Crystal record: CoSb2 (Pa-3)

This crystal was derived from CoSb2 (Pnnm) by relaxing it anew from the pyrite structure.

PBEsol: plane-wave DFT (VASP), gave the structure
PET-OMat-S: machine-learned potential, relaxed for itself

Computing times, on virtual CPUs of a shared server
Method | k-points | One run
PBEsol (VASP) | 5×5×5 | 91 s on 1 CPU
r2SCAN (VASP) | 5×5×5 | 5.2 min on 2 CPUs
PET-OMat-S | n/a | under 1 s on 1 CPU
One run is the wall time to compute the 12-atom cell from scratch, at fixed geometry with those k-points, plus any analysis of its bands, orbitals and charges, which differs between methods.

The density of states is a broadened average over interpolated bands, and can be 20% or more from the value at the Fermi level itself. PBEsol: This metal's shear constants change too much with the k-mesh or smearing to give. The properties listed below are for a state with no moment on Co.

The crystal is cubic (Pa-3). Its primitive cell in POSCAR format:
CoSb2
1.0
6.1723 0 0
0 6.1723 0
0 0 6.1723
Co Sb
4 8
Direct
0 0 0
0.5 0 0.5
0 0.5 0.5
0.5 0.5 0
0.365 0.365 0.365
0.135 0.635 0.865
0.635 0.865 0.135
0.865 0.135 0.635
0.635 0.635 0.635
0.865 0.365 0.135
0.365 0.135 0.865
0.135 0.865 0.365

Property | PBEsol | PET-OMat-S
Formation energy (eV/atom) | −0.077 | −0.027
Volume per atom (Å³) | 19.60 | 20.31
Bulk modulus (GPa) | 112 | 99
Density of states within 0.4 eV of E_F (states/eV per atom) | 0.85 | n/a
Highest phonon at Γ (cm⁻¹) | 226 | 200

It has no band gap in PBEsol, and the states at the Fermi level are mainly Co d and Sb p.

At 0 K, PBEsol finds no imaginary vibration at the zone centre, though PET-OMat-S finds a vibration that is very soft or unstable. In PBEsol another structure, of space group P21/c, lies 155 meV/atom lower.